Relaxed structures: CoWP

Films of CoWP with (010) faces were cut to different thicknesses. Each has the bulk's composition, and bare surfaces. Indices refer to the conventional cell of the ordered crystal (Pnma). The in-plane lattice was held at the bulk's, and all atoms relaxed.

The (010) surface of CoWP (Pnma), 3.7 Å film, relaxed in PBEsol (Quantum ESPRESSO):
12
Lattice="6.677 0 0 0 5.7297 0 0 0 14.8559" pbc="T T F"
P 0.293 1.176 6.333
Co 3.043 1.862 6.338
P 3.046 4.041 6.333
Co 0.295 4.727 6.338
W 4.7 0.049 6.997
W 5.316 2.914 6.997
W 1.361 2.816 7.859
W 1.977 5.681 7.859
Co 6.382 1.003 8.518
P 3.631 1.688 8.523
Co 3.634 3.867 8.518
P 6.384 4.553 8.523

The (010) surface of CoWP (Pnma), 5.6 Å film, relaxed in PBEsol (Quantum ESPRESSO):
18
Lattice="6.677 0 0 0 5.7297 0 0 0 16.7117" pbc="T T F"
P 0.628 1.367 6.287
P 2.711 4.231 6.287
Co 2.768 2.048 6.567
Co 0.57 4.913 6.567
W 5.4 2.724 6.852
W 4.616 5.589 6.852
Co 6.454 0.854 8.356
P 3.896 1.569 8.356
W 1.279 2.821 8.356
Co 3.561 3.718 8.356
P 6.12 4.434 8.356
W 2.059 5.685 8.356
W 5.4 2.724 9.86
W 4.616 5.589 9.86
Co 2.768 2.048 10.145
Co 0.57 4.913 10.145
P 0.628 1.367 10.424
P 2.711 4.231 10.424

The (010) surface of CoWP (Pnma), 7.4 Å film, relaxed in PBEsol (Quantum ESPRESSO):
24
Lattice="6.677 0 0 0 5.7297 0 0 0 18.5676" pbc="T T F"
P 0.735 1.336 6.398
P 2.603 4.2 6.398
Co 2.908 2.054 6.667
W 5.42 2.729 6.669
Co 0.43 4.919 6.667
W 4.595 5.594 6.669
W 2.182 0.143 8.263
W 1.156 3.008 8.263
Co 6.262 0.865 8.403
P 4.168 1.555 8.409
Co 3.753 3.729 8.403
P 5.847 4.42 8.409
P 0.83 1.31 10.159
Co 2.924 2 10.165
P 2.509 4.175 10.159
Co 0.415 4.865 10.165
W 5.521 2.722 10.305
W 4.495 5.586 10.305
W 2.082 0.136 11.899
Co 6.247 0.811 11.9
W 1.257 3.001 11.899
Co 3.769 3.676 11.9
P 4.074 1.529 12.17
P 5.942 4.394 12.17
